Relaxed structures from a DFT study of Fe on Mg's site in MgAl2O4 (Fd-3m)

They can include metastable forms and reference structures, such as a clean host or a free molecule. Learned potentials proposed many of the starting structures, and made any amorphous part.

A periodic cell (Al24FeMg11O48, charge -2, net moment 4 μB), relaxed in HSE06:
84
Lattice="-8.0847 -4.0424 4.0424 -4.0424 4.0424 8.0847 -4.0424 8.0847 -4.0424" pbc="T T T"
Al -4.021 6.098 -2.013
Al -6.113 8.048 -2.004
O -5.964 6.149 -1.871
O -9.974 3.917 -0.144
O -4.143 6.177 -0.092
O -5.968 7.973 -0.092
Al -2.063 1.902 -0.031
Al -8.113 4.063 -0.001
Al -6.066 6.068 0.008
O -3.984 1.879 0.106
O -6.186 4.16 0.106
O -7.975 5.969 0.124
Fe -11.225 5.526 0.898
Mg -7.092 9.14 0.991
Mg -7.108 0.984 1.05
O -2.189 1.85 1.893
O -10.175 1.893 1.947
O -7.972 4.173 1.92
O -6.168 5.963 1.912
O -4.059 0.085 1.976
Al -4.084 1.981 2.006
Al -6.072 4.043 2
Al -8.07 6.093 2.035
Al -10.067 -0.023 2.056
O -5.985 2.15 2.121
O -12.267 3.917 2.149
O -4.161 3.926 2.059
Al -10.03 8.21 2.092
O -8.161 -0.214 2.173
O -9.923 6.252 2.199
O -8.131 8.021 2.185
Mg -9.082 3.045 3.041
Mg -5.052 7.091 3.027
Mg -5.205 -1.064 3.114
O -8.521 -2.82 3.602
O -4.127 2.149 3.86
O -5.942 3.959 3.889
Al -3.976 4.01 3.935
O -9.95 -0.214 3.961
Al -12.123 4.063 4.009
O -8.169 6.198 3.953
O -9.937 8.021 3.991
Al -6.026 2.096 4.084
O -11.998 5.969 4.148
Al -10.088 6.093 4.052
Al -8.042 8.118 4.081
Al -7.948 -0.066 4.175
O -7.943 1.921 4.179
O -10.202 4.173 4.15
O -6.138 8.224 4.17
O -7.947 10.024 4.176
O -6.007 0.281 4.257
Mg -11.072 0.984 5.015
Mg -7.095 5.02 5.028
Mg -11.131 9.14 5.031
O -3.841 3.993 5.734
O -12.017 4.16 5.936
O -6.107 2.071 6.015
O -10.21 5.963 5.954
Al -14.126 8.048 6.009
O -7.952 8.224 5.984
O -7.866 0.281 6.115
Al -8.039 2.096 6.097
O -10.002 2.15 6.137
Al -10.123 4.043 6.051
Al -12.115 6.068 6.057
O -6.039 6.198 6.084
O -8.233 3.959 6.181
O -13.994 6.149 6.159
O -12.214 7.973 6.155
Mg -9.009 -1.064 6.918
Mg -9.096 7.091 7.07
Mg -4.941 3.278 7.181
Al -10.116 1.981 8.038
O -8.262 2.149 7.996
O -10.063 3.926 7.962
O -12.215 6.176 7.979
O -10.147 0.085 8.063
O -12.016 1.879 8.138
Al -8.188 4.01 8.147
Al -14.136 6.098 8.101
O -6.388 3.993 8.281
O -10.23 1.849 9.933
Al -12.154 1.902 10.059

A periodic cell (Al24FeMg11O48, charge +2, net moment 4 μB), relaxed in DD-RSH-CAM:
84
Lattice="-8.0847 -4.0424 4.0424 -4.0424 4.0424 8.0847 -4.0424 8.0847 -4.0424" pbc="T T T"
Al -4.039 5.937 -2.031
O -5.924 6.198 -1.919
O -4.123 6.245 -0.164
O -5.878 8.002 -0.165
O -10.007 3.958 -0.091
Al -2.053 2.014 0
Al -8.04 4.052 0.004
Al -6.057 6.065 -0.018
O -3.929 1.892 0.116
O -6.157 4.176 0.099
O -7.964 5.968 0.1
Fe -11.01 5.16 0.894
Mg -7.077 1.008 1.02
Mg -7.072 9.108 1.005
O -12.217 3.94 1.838
O -3.95 0.113 1.905
O -10.234 1.892 1.912
O -2.131 1.89 1.9
O -7.966 4.178 1.897
O -6.153 5.971 1.88
Al -2.131 0.005 2.005
Al -4.054 2.036 2.018
Al -6.048 4.046 2.02
Al -8.039 6.071 2.011
O -8.196 -0.132 2.142
O -5.951 2.145 2.127
O -4.149 3.934 2.119
O -10.015 6.152 2.097
O -8.205 7.96 2.125
Mg -5.064 -0.995 3.013
Mg -9.095 3.037 3.032
Mg -5.062 7.044 3.079
O -8.167 -1.928 3.946
O -9.981 -0.136 3.932
O -4.155 2.134 3.919
O -5.944 3.941 3.919
O -8.216 6.155 3.905
O -10.002 7.943 3.913
Al -8.088 0.044 4.038
Al -6.062 2.034 4.032
Al -4.04 4.036 4.03
Al -8.09 8.053 4.028
Al -10.113 6.055 4.078
O -6.188 0.108 4.157
O -7.972 1.918 4.153
O -10.272 4.152 4.151
O -12.024 5.905 4.159
O -6.19 8.177 4.168
O -7.979 9.985 4.169
Al -12.137 4.034 4.275
Mg -11.099 1.012 5.046
Mg -11.117 9.091 5.045
Mg -7.073 5.045 5.054
O -7.969 0.11 5.942
O -6.183 1.911 5.941
O -3.917 4.15 5.951
O -12.017 4.162 6.048
O -10.235 5.942 5.961
O -7.978 8.152 5.952
Al -6.067 0.041 6.057
Al -8.089 2.027 6.063
Al -10.084 4.04 6.105
Al -12.129 6.087 6.109
Al -6.051 8.055 6.071
O -9.995 2.146 6.176
O -8.203 3.935 6.181
O -14.035 6.184 6.204
O -5.93 6.157 6.191
O -12.246 7.974 6.195
Mg -9.1 -1.015 7.071
Mg -5.058 3.025 7.055
Mg -9.1 7.044 7.089
O -8.196 2.135 7.97
O -9.986 3.928 7.984
O -12.257 6.204 7.998
Al -10.099 2.017 8.08
Al -8.096 4.035 8.077
Al -14.152 6.022 8.097
O -10.214 0.109 8.192
O -12.001 1.894 8.2
O -6.163 4.147 8.212
O -10.222 1.894 10.002
Al -10.106 -0.004 10.06
Al -12.123 2.011 10.066
